Trigonal Ti3TaC2 from first principles

The starting structure is a calculated one from the Alexandria database (agm005598255).

The geometry is from PBEsol (420 eV cutoff) under symmetry constraints. Values from the hybrid HSE06 follow a separate relaxation.

Computing times, on virtual CPUs of a shared AMD EPYC server
Method | k-points | One run
PBEsol | 7×7×7 | 33 s on 1 CPU
r2SCAN | 7×7×7 | 59 s on 1 CPU
HSE06 | 7×7×7 | 46 s on 8 CPUs
HSEsol+SOC | 7×7×7 | 3.6 min on 16 CPUs
One run is the wall time to compute the 12-atom cell from scratch, at fixed geometry with those k-points, plus any analysis of its bands, orbitals and charges, which differs between methods.

The formation energy's elemental references include diamond-cubic C. The resistivity is only the part that phonons cause in a perfect, ordered crystal, by the Boltzmann equation with harmonic phonons and no thermal expansion. In tests, half of 74 compounds measured 1.1 to 2 times r2SCAN's value, or 1.2 to 2.1 times PBEsol's, in part from their defects. A quarter measured more, carbides often several times as much, and a few about a third less than was computed. Spin-orbit coupling is left out, and can matter with Ta: in tests with Ta, W, Re, Ir and Pt, leaving it out put the resistivity 4 to 36% low. The mean over directions is the inverse of the mean conductivity, and is near a polycrystal's value. HSE06 tends to make a metal's bands too wide and its moments too large, so a GGA is often nearer to measurement.

Method | Formation energy (eV/atom) | Volume per atom (Å³) | Resistivity from phonons at 300 K (mean over directions), in μΩ cm | Bulk modulus (GPa)
PBEsol | −0.679 | 13.05 | 33.3 | 172
HSE06 | −0.740 | 13.23 | n/a | n/a

It has no band gap in PBEsol, and the states at the Fermi level are mainly Ti d. It has none in HSE06 or HSEsol+SOC either.

At 0 K, PBEsol finds no imaginary vibration in a supercell of 96 atoms, though r2SCAN in a DFT program finds an imaginary vibration in a supercell of 96 atoms, which may only come from too few k-points.

The crystal is trigonal (R-3m). Its primitive cell in POSCAR format:
Ti3TaC2
1.0
3.0719 1.7736 4.7906
-3.0719 1.7736 4.7906
0 -3.5472 4.7906
C Ti Ta
4 6 2
Direct
0 0 0
0.5 0.5 0
0 0.5 0.5
0.5 0 0.5
0.2446 0.7498 0.2446
0.7554 0.2502 0.7554
0.2446 0.2446 0.7498
0.7554 0.7554 0.2502
0.7498 0.2446 0.2446
0.2502 0.7554 0.7554
0.253 0.253 0.253
0.747 0.747 0.747